Relaxed structures: BaAlGaTe4

In BaAlGaTe4, every Al atom was replaced by Sc or In. Each began in the structure of BaAlGaTe4, and the atoms and the lattice relaxed within its symmetry.

BaAlGaTe4 (P-42m), relaxed in r2SCAN:
{"group": "P-42m", "cell": {"a": 8.627, "c": 6.758}, "sites": [["Al", "1c", 0, 0, 0.5], ["Al", "1d", 0.5, 0.5, 0], ["Ba", "2e", 0, 0.5, 0], ["Ga", "1a", 0, 0, 0], ["Ga", "1b", 0.5, 0.5, 0.5], ["Te", "4n", 0.1664, 0.1664, 0.2509], ["Te", "4n", 0.3337, 0.3337, 0.7501]]}

BaScGaTe4 (P-42m), relaxed in PBEsol:
{"group": "P-42m", "cell": {"a": 8.475, "c": 6.801}, "sites": [["Ba", "2e", 0, 0.5, 0], ["Ga", "1a", 0, 0, 0], ["Ga", "1b", 0.5, 0.5, 0.5], ["Sc", "1c", 0, 0, 0.5], ["Sc", "1d", 0.5, 0.5, 0], ["Te", "4n", 0.1764, 0.1764, 0.2351], ["Te", "4n", 0.3237, 0.3237, 0.7345]]}

BaInGaTe4 (P-42m), relaxed in PBEsol:
{"group": "P-42m", "cell": {"a": 8.441, "c": 6.878}, "sites": [["Ba", "2e", 0, 0.5, 0], ["Ga", "1a", 0, 0, 0], ["Ga", "1b", 0.5, 0.5, 0.5], ["In", "1c", 0, 0, 0.5], ["In", "1d", 0.5, 0.5, 0], ["Te", "4n", 0.177, 0.177, 0.2344], ["Te", "4n", 0.3224, 0.3224, 0.7329]]}

BaScGaTe4 (P-42m), held on the lattice of BaAlGaTe4, relaxed in r2SCAN:
{"group": "P-42m", "cell": {"a": 8.627, "c": 6.759}, "sites": [["Ba", "2e", 0, 0.5, 0], ["Ga", "1a", 0, 0, 0], ["Ga", "1b", 0.5, 0.5, 0.5], ["Sc", "1c", 0, 0, 0.5], ["Sc", "1d", 0.5, 0.5, 0], ["Te", "4n", 0.1735, 0.1735, 0.2344], ["Te", "4n", 0.3266, 0.3266, 0.7333]]}

BaScGaTe4 (P-42m), held on the lattice of BaAlGaTe4, relaxed in PBEsol:
{"group": "P-42m", "cell": {"a": 8.423, "c": 6.663}, "sites": [["Ba", "2e", 0, 0.5, 0], ["Ga", "1a", 0, 0, 0], ["Ga", "1b", 0.5, 0.5, 0.5], ["Sc", "1c", 0, 0, 0.5], ["Sc", "1d", 0.5, 0.5, 0], ["Te", "4n", 0.1787, 0.1787, 0.2368], ["Te", "4n", 0.3217, 0.3217, 0.7337]]}
